Computed properties of Fe2AlSe2 (I4/mmm)

This crystal was modelled from Fe2TlSe2 (I4/mmm) by replacing Tl by Al.

Structure relaxed by PBEsol in the program VASP. Also run on that structure: the hybrid HSE06 (VASP).

Computing times, on virtual CPUs of a shared Intel Xeon server
Method | k-points | One run
PBEsol (VASP) | 11×11×11 | not given
revTPSS (VASP) | 11×11×11 | not given
HSE06 (VASP) | 6×6×6 | not given
PBEsol+DMFT (w2dynamics) | 10×10×10 | 12 min on 8 CPUs
One run is the wall time to compute the 5-atom cell from scratch, at fixed geometry with those k-points, plus any analysis of its bands, orbitals and charges, which differs between methods. DMFT's k-points and times are for primitive cells, which can have fewer atoms, and one run covers its bands and all the iterations of its loop.

A machine-learned potential finds that this structure, once disturbed, distorts and gains at least 137 meV per atom. The anisotropy is the energy with the spins across an axis, as a mean over such directions, less that with them along it. Here that axis is the crystal's main axis of symmetry. It is the spin-orbit part alone, with no dipolar or shape energy, for a perfectly ordered crystal at 0 K, from the magnetic force theorem on a finer k-mesh than the one listed (in the first method, 18×18×18). In tests on 17 metals, PBEsol gave the measured sign for 16, but came within a factor of two for only 10. A semiconductor whose gap it closes can get the wrong sign, as MnTe did. Bulk Fe2AlSe2 was computed with parallel spins. At its relaxed geometry under PBEsol, the lower of two antiparallel starts ends within 15 meV per magnetic atom, so the true order is left open.

The crystal is tetragonal (I4/mmm). Its primitive cell in fractional coordinates:
a, b, c = 3.512, 3.512, 7.357 Å; α, β, γ = 103.81°, 76.19°, 90°
Fe 0.75 0.75 0.5
Fe 0.25 0.25 0.5
Se 0.3746 0.6254 0.2509
Se 0.6254 0.3746 0.7491
Al 0 0 0

At 0 K, the machine-learned potential PET-OMat-S finds it unstable, with imaginary vibration at the zone centre (down to 62i cm⁻¹).

Property | PBEsol | HSE06
Formation energy (eV/atom) | −0.037 | n/a
Spin moment per atom (μB) | 1.12 | 1.23
Volume per atom (Å³) | 17.08 | n/a
Magnetocrystalline anisotropy (positive for an easy axis), in meV/atom | 0.166 | n/a

It has no band gap in PBEsol, and the states at the Fermi level are mainly Fe d. Dynamical mean-field theory (PBEsol+DMFT in w2dynamics; U = 6.6 eV and J = 0.82 eV on Fe d; a static U of 3 eV on Se p) describes the paramagnet at 600 K. Such results depend on U and J, and some true Mott insulators stay metals. The paramagnet is a bad metal, in which d electrons of Fe scatter too strongly to form quasiparticles, so it has no mass enhancement. It has unscreened d moments of up to 2.3 μB.